Relaxed structures: TiSi

Films of TiSi with (110) faces were cut to different thicknesses. Each has the bulk's composition, and bare surfaces. The in-plane lattice was held at the bulk's, and all atoms relaxed.

The (110) surface of TiSi (Pnma), 4.7 Å film, relaxed in r2SCAN:
12
Lattice="7.4512 0 0 0 4.9875 0 0 0 17.2713" pbc="T T F"
Si 5.84 3.037 6.946
Ti 5.089 0.599 6.96
Si 2.624 0.764 6.955
Ti 3.399 3.141 7.751
Ti 0.479 1.908 8.076
Si 1.14 4.396 8.155
Si 5.579 1.902 9.116
Ti 6.24 4.402 9.196
Ti 3.32 0.648 9.52
Si 0.879 0.543 10.325
Ti 1.63 3.093 10.311
Si 4.095 3.257 10.317

The (110) surface of TiSi (Pnma), 4.7 Å film, relaxed in PBEsol:
12
Lattice="7.401 0 0 0 4.9629 0 0 0 17.2713" pbc="T T F"
Ti 5.088 0.602 6.998
Si 2.63 0.764 6.966
Si 5.817 3.029 6.978
Ti 3.376 3.131 7.752
Ti 0.486 1.888 8.062
Si 1.106 4.363 8.114
Si 5.567 1.881 9.158
Ti 6.187 4.37 9.209
Ti 3.297 0.649 9.519
Si 0.857 0.547 10.293
Ti 1.586 3.084 10.273
Si 4.043 3.246 10.305

The (110) surface of TiSi (Pnma), 6.3 Å film, relaxed in r2SCAN:
16
Lattice="7.4512 0 0 0 4.9875 0 0 0 18.8504" pbc="T T F"
Ti 5.033 0.52 6.731
Si 5.878 3.024 6.809
Si 2.582 0.726 7.077
Ti 3.373 3.12 7.678
Ti 0.457 1.868 8.173
Si 1.182 4.321 8.347
Si 5.465 1.798 8.774
Ti 6.207 4.36 9.164
Ti 3.346 0.628 9.686
Si 4.088 3.189 10.076
Si 0.919 0.666 10.503
Ti 1.644 3.119 10.678
Ti 6.179 1.868 11.172
Si 6.971 4.262 11.773
Si 3.675 1.963 12.042
Ti 4.52 4.467 12.12

The (110) surface of TiSi (Pnma), 6.3 Å film, relaxed in PBEsol:
16
Lattice="7.401 0 0 0 4.9629 0 0 0 18.8504" pbc="T T F"
Ti 5.033 0.52 6.75
Si 5.877 3.018 6.836
Si 2.587 0.734 7.087
Ti 3.366 3.118 7.674
Ti 0.464 1.845 8.196
Si 1.168 4.292 8.332
Si 5.435 1.785 8.787
Ti 6.163 4.339 9.173
Ti 3.325 0.624 9.678
Si 4.053 3.178 10.063
Si 0.919 0.671 10.518
Ti 1.623 3.118 10.654
Ti 6.122 1.845 11.177
Si 6.901 4.229 11.763
Si 3.611 1.945 12.014
Ti 4.455 4.443 12.1

The (110) surface of TiSi (Pnma), 7.9 Å film, relaxed in r2SCAN:
20
Lattice="7.4512 0 0 0 4.9875 0 0 0 20.4295" pbc="T T F"
Ti 5.011 0.553 6.783
Si 5.834 3.046 6.811
Si 2.574 0.753 7.063
Ti 3.376 3.142 7.706
Ti 0.433 1.894 8.093
Si 1.168 4.324 8.304
Si 5.459 1.843 8.831
Ti 6.185 4.386 9.154
Ti 3.329 0.661 9.669
Si 4.066 3.218 10.142
Si 0.869 0.724 10.288
Ti 1.606 3.155 10.761
Ti 6.201 1.893 11.276
Si 6.928 4.337 11.599
Si 3.767 1.83 12.126
Ti 4.502 4.388 12.336
Ti 1.56 0.648 12.723
Si 2.361 3.246 13.367
Si 6.552 0.552 13.619
Ti 7.375 3.047 13.647

The (110) surface of TiSi (Pnma), 7.9 Å film, relaxed in PBEsol:
20
Lattice="7.401 0 0 0 4.9629 0 0 0 20.4295" pbc="T T F"
Ti 5.012 0.555 6.8
Si 5.824 3.039 6.836
Si 2.583 0.757 7.087
Ti 3.367 3.137 7.714
Ti 0.442 1.874 8.108
Si 1.157 4.291 8.296
Si 5.429 1.828 8.842
Ti 6.142 4.362 9.16
Ti 3.315 0.657 9.684
Si 4.034 3.203 10.142
Si 0.868 0.721 10.287
Ti 1.587 3.138 10.746
Ti 6.16 1.881 11.27
Si 6.874 4.309 11.587
Si 3.745 1.809 12.133
Ti 4.46 4.355 12.321
Ti 1.535 0.655 12.716
Si 2.319 3.239 13.342
Si 6.478 0.558 13.594
Ti 7.291 3.037 13.63

The (110) surface of TiSi (Pnma), 9.5 Å film, relaxed in r2SCAN:
24
Lattice="7.4512 0 0 0 4.9875 0 0 0 22.0085" pbc="T T F"
Ti 5.014 0.533 6.772
Si 5.845 3.025 6.829
Si 2.562 0.733 7.047
Ti 3.366 3.115 7.694
Ti 0.434 1.87 8.129
Si 1.158 4.304 8.297
Si 5.451 1.819 8.832
Ti 6.192 4.363 9.163
Ti 3.301 0.642 9.631
Si 4.066 3.235 10.111
Si 0.849 0.69 10.339
Ti 1.581 3.129 10.726
Ti 6.188 1.858 11.282
Si 6.92 4.298 11.67
Si 3.703 1.752 11.898
Ti 4.468 4.346 12.377
Ti 1.577 0.624 12.846
Si 2.318 3.169 13.176
Si 6.611 0.684 13.711
Ti 7.335 3.118 13.879
Ti 4.403 1.872 14.314
Si 5.207 4.254 14.962
Si 1.924 1.962 15.18
Ti 2.755 4.454 15.237

The (110) surface of TiSi (Pnma), 9.5 Å film, relaxed in PBEsol:
24
Lattice="7.401 0 0 0 4.9629 0 0 0 22.0085" pbc="T T F"
Ti 5.017 0.538 6.8
Si 5.839 3.021 6.862
Si 2.571 0.739 7.066
Ti 3.36 3.11 7.709
Ti 0.446 1.85 8.146
Si 1.149 4.271 8.289
Si 5.428 1.806 8.855
Ti 6.155 4.342 9.18
Ti 3.286 0.642 9.636
Si 4.04 3.23 10.117
Si 0.849 0.689 10.34
Ti 1.567 3.116 10.713
Ti 6.15 1.847 11.295
Si 6.868 4.274 11.669
Si 3.677 1.733 11.892
Ti 4.431 4.321 12.372
Ti 1.562 0.621 12.829
Si 2.289 3.157 13.154
Si 6.568 0.692 13.719
Ti 7.271 3.113 13.862
Ti 4.356 1.853 14.3
Si 5.146 4.224 14.943
Si 1.878 1.942 15.146
Ti 2.7 4.425 15.209
